Crystal record: Sc3Zr3FeTe2 (Amm2)

The starting structure is that of Sc6FeTe2 (P-62m), with 1/2 of the Sc replaced by Zr in one ordered arrangement.

How was it computed?
VASP relaxed the cell in PBE, with PBE PAW potentials (Sc_sv, Fe, Zr_sv, Te), a 450 eV cutoff, Gaussian smearing of 0.1 eV. A copy was also relaxed with the machine-learned potential MACE-MPA-0.

Computing times, on virtual CPUs of a shared server
Method | k-points | One run
PBE (VASP) | 8×5×5 | 1.8 min on 6 CPUs
r2SCAN (VASP) | 8×5×5 | 4.9 min on 6 CPUs
MACE-MPA-0 | n/a | under 1 s on 1 CPU
One run is the wall time to compute the 9-atom cell from scratch, at fixed geometry with those k-points, plus any analysis of its bands, orbitals and charges, which differs between methods.

The density of states is a broadened average over interpolated bands, and can be 20% or more from the value at the Fermi level itself. The properties listed below are for a state with no moment on Fe.

What does the calculation predict?
Method | Formation energy (eV/atom) | Volume per atom (Å³) | Bulk modulus (GPa) | Density of states within 0.4 eV of E_F (states/eV per atom)
PBE | −0.580 | 21.46 | n/a | 1.02
MACE-MPA-0 | −0.587 | 21.48 | 75 | n/a

It has no band gap in PBE, and the states at the Fermi level are mainly Sc d, Zr d and Fe d.

What is known of its stability?
At 0 K, MACE-MPA-0 finds it unstable, with imaginary vibration in a supercell of 18 atoms (down to 37i cm⁻¹).

Where are the atoms?
The crystal is orthorhombic (Amm2). Its primitive cell in JSON:
{"lattice_angstrom": [[3.6325, 0.0, 0.0], [0.0, 6.7163, 3.959], [0.0, -6.7163, 3.959]], "species": ["Sc", "Sc", "Sc", "Fe", "Zr", "Zr", "Zr", "Te", "Te"], "fractional": [[0.5, 0.2389, 0.2389], [0.0, 0.397, 0.9983], [0.0, 0.9983, 0.397], [0.0, 0.9948, 0.9948], [0.5, 0.7626, 0.001], [0.5, 0.001, 0.7626], [0.0, 0.609, 0.609], [0.5, 0.6638, 0.3346], [0.5, 0.3346, 0.6638]]}